Crystal record: Cd3ZnSe4 (Pc)

Cd3ZnSe4 was modelled from Cd3ZnSe4 (P21; itself made from CdSe by substitution) by rearranging the Zn and Cd atoms into a pattern of space group Pc.

Structure relaxed by r2SCAN in the program VASP. Also run on that structure: the hybrid HSE06@PBE (GPAW). Relaxed separately: PBEsol (VASP).

Computing times, on virtual CPUs of a shared server
Method | k-points | One run
r2SCAN (VASP) | 3×4×3 | not given
r2SCAN (GPAW) | 3×4×3 | 74 min on 8 CPUs
PBEsol (VASP) | 3×4×3 | not given
HSE06@PBE (GPAW) | 2×2×2 | 5.2 min on 4 CPUs
One run is the wall time to compute the 16-atom cell from scratch, at fixed geometry with those k-points, plus any analysis of its bands, orbitals and charges, which differs between methods.

The crystal is monoclinic, Pc (No. 7), with a = 6.963 Å, b = 8.524 Å, c = 7.345 Å, β = 90.0°. Its sites are Zn 2a (0.501, 0.381, 0.079); Cd 2a (0.998, 0.130, 0.916), 2a (0.502, 0.132, 0.581), 2a (0.997, 0.381, 0.408); Se 2a (0.120, 0.127, 0.577), 2a (0.617, 0.138, 0.928), 2a (0.148, 0.377, 0.079), 2a (0.615, 0.390, 0.400). Zn has 4 Se at 2.46 to 2.49 Å; Cd has 4 Se at 2.63 to 2.69 Å.

Band gap (eV): r2SCAN gives 1.18, HSE06@PBE gives 1.51, PBEsol gives 0.61
Formation energy (eV/atom): r2SCAN gives −0.766, PBEsol gives −0.576
Volume per atom (Å³): r2SCAN gives 27.25, PBEsol gives 26.66
Harmonic-mean electron mass (m_e): r2SCAN gives 0.103, PBEsol gives 0.062
Harmonic-mean hole mass (m_e): r2SCAN gives 0.28, PBEsol gives 0.18

In r2SCAN the gap is direct; the valence edge is mainly Se p; the conduction edge is mainly Cd s and Se s.

At 0 K, the machine-learned potential PET-OMAD-S+D3(BJ) finds no imaginary vibration in a supercell of 32 atoms. In r2SCAN another ordering, of space group Pmc21, lies 4 meV/atom lower.